Relaxed structures: Ge

Films of Ge with (111) faces were cut to different thicknesses. Hydrogen caps every broken bond. The in-plane lattice was held at the bulk's, and all atoms relaxed.

The (111) surface of Ge (Fd-3m), 6.6 Å film, hydrogen-capped, relaxed in PBEsol (GPAW):
6
Lattice="4.021 0 0 -2.0105 3.4823 0 0 0 20.2249" pbc="T T F"
H 0 0 6.545
Ge 0 0 8.111
Ge 2.011 1.161 8.891
Ge 2.011 1.161 11.334
Ge 0 2.322 12.113
H 0 2.322 13.68

The (111) surface of Ge (Fd-3m), 9.9 Å film, hydrogen-capped, relaxed in PBEsol (GPAW):
8
Lattice="4.021 0 0 -2.0105 3.4823 0 0 0 23.5088" pbc="T T F"
H 0 0 6.547
Ge 0 0 8.115
Ge 2.011 1.161 8.896
Ge 2.011 1.161 11.345
Ge 0 2.322 12.164
Ge 0 2.322 14.613
Ge 0 0 15.394
H 0 0 16.962

The (111) surface of Ge (Fd-3m), 13.1 Å film, hydrogen-capped, relaxed in PBEsol (GPAW):
10
Lattice="4.021 0 0 -2.0105 3.4823 0 0 0 26.7927" pbc="T T F"
H 0 0 6.547
Ge 0 0 8.116
Ge 2.011 1.161 8.897
Ge 2.011 1.161 11.349
Ge 0 2.322 12.167
Ge 0 2.322 14.625
Ge 0 0 15.444
Ge 0 0 17.896
Ge 2.011 1.161 18.677
H 2.011 1.161 20.245

The (111) surface of Ge (Fd-3m), 16.4 Å film, hydrogen-capped, relaxed in PBEsol (GPAW):
12
Lattice="4.021 0 0 -2.0105 3.4823 0 0 0 30.0766" pbc="T T F"
H 0 0 6.548
Ge 0 0 8.116
Ge 2.011 1.161 8.897
Ge 2.011 1.161 11.349
Ge 0 2.322 12.169
Ge 0 2.322 14.629
Ge 0 0 15.448
Ge 0 0 17.908
Ge 2.011 1.161 18.727
Ge 2.011 1.161 21.179
Ge 0 2.322 21.961
H 0 2.322 23.529
